Relaxed structures: BiI

Biaxial strain was applied to BiI in the (001) plane. Positive strain is tensile. The atoms and the rest of the lattice relaxed, so that the only stress is the imposed one.

BiI (C2/m), relaxed in revPBE+D3 (SIESTA):
{"group": "C2/m", "cell": {"a": 14.785, "b": 4.447, "c": 10.65, "beta": 108.59}, "sites": [["Bi", "4i", 0.1765, 0, 0.9936], ["Bi", "4i", 0.2078, 0, 0.2946], ["I", "4i", 0.0484, 0.5, 0.2323], ["I", "4i", 0.1332, 0, 0.6192]]}

BiI (C2/m), +1.5% biaxial strain in the (001) plane, relaxed in PBE+D3(BJ) (GPAW):
{"group": "C2/m", "cell": {"a": 14.774, "b": 4.437, "c": 10.46, "beta": 110.32}, "sites": [["Bi", "4i", 0.1757, 0, 0.9826], ["Bi", "4i", 0.2034, 0, 0.288], ["I", "4i", 0.0447, 0.5, 0.2208], ["I", "4i", 0.1371, 0, 0.614]]}

BiI (C2/m), +1.5% biaxial strain in the (001) plane, relaxed in revPBE+D3 (SIESTA):
{"group": "C2/m", "cell": {"a": 15.005, "b": 4.514, "c": 10.605, "beta": 109.69}, "sites": [["Bi", "4i", 0.1775, 0, 0.992], ["Bi", "4i", 0.2098, 0, 0.2956], ["I", "4i", 0.0525, 0.5, 0.2325], ["I", "4i", 0.1332, 0, 0.6191]]}

BiI (C2/m), +3% biaxial strain in the (001) plane, relaxed in PBE+D3(BJ) (GPAW):
{"group": "C2/m", "cell": {"a": 14.996, "b": 4.502, "c": 10.455, "beta": 111.78}, "sites": [["Bi", "4i", 0.1766, 0, 0.9801], ["Bi", "4i", 0.2043, 0, 0.2872], ["I", "4i", 0.0479, 0.5, 0.2192], ["I", "4i", 0.1383, 0, 0.6114]]}

BiI (C2/m), +3% biaxial strain in the (001) plane, relaxed in revPBE+D3 (SIESTA):
{"group": "C2/m", "cell": {"a": 15.227, "b": 4.581, "c": 10.573, "beta": 110.88}, "sites": [["Bi", "4i", 0.1786, 0, 0.9902], ["Bi", "4i", 0.2116, 0, 0.2963], ["I", "4i", 0.0564, 0.5, 0.2315], ["I", "4i", 0.1336, 0, 0.6177]]}

BiI (C2/m), +4.5% biaxial strain in the (001) plane, relaxed in PBE+D3(BJ) (GPAW):
{"group": "C2/m", "cell": {"a": 15.218, "b": 4.568, "c": 10.45, "beta": 113.1}, "sites": [["Bi", "4i", 0.1776, 0, 0.9783], ["Bi", "4i", 0.206, 0, 0.2872], ["I", "4i", 0.052, 0.5, 0.2183], ["I", "4i", 0.1389, 0, 0.6086]]}

BiI (C2/m), +4.5% biaxial strain in the (001) plane, relaxed in revPBE+D3 (SIESTA):
{"group": "C2/m", "cell": {"a": 15.45, "b": 4.647, "c": 10.552, "beta": 112.19}, "sites": [["Bi", "4i", 0.1795, 0, 0.9881], ["Bi", "4i", 0.2129, 0, 0.2964], ["I", "4i", 0.06, 0.5, 0.2292], ["I", "4i", 0.1345, 0, 0.6147]]}

BiI (C2/m), +4.5% biaxial strain in the (001) plane, other dimensions held, relaxed in PBE+D3(BJ) (GPAW):
{"group": "C2/m", "cell": {"a": 15.21, "b": 4.568, "c": 10.527, "beta": 109.72}, "sites": [["Bi", "4i", 0.1792, 0, 0.9846], ["Bi", "4i", 0.2058, 0, 0.2877], ["I", "4i", 0.0546, 0.5, 0.2212], ["I", "4i", 0.142, 0, 0.6169]]}

BiI (C2/m), +4.5% biaxial strain in the (001) plane, other dimensions held, relaxed in revPBE+D3 (SIESTA):
{"group": "C2/m", "cell": {"a": 15.449, "b": 4.647, "c": 10.702, "beta": 109.38}, "sites": [["Bi", "4i", 0.1806, 0, 0.9925], ["Bi", "4i", 0.2116, 0, 0.2939], ["I", "4i", 0.0604, 0.5, 0.2308], ["I", "4i", 0.1373, 0, 0.6205]]}
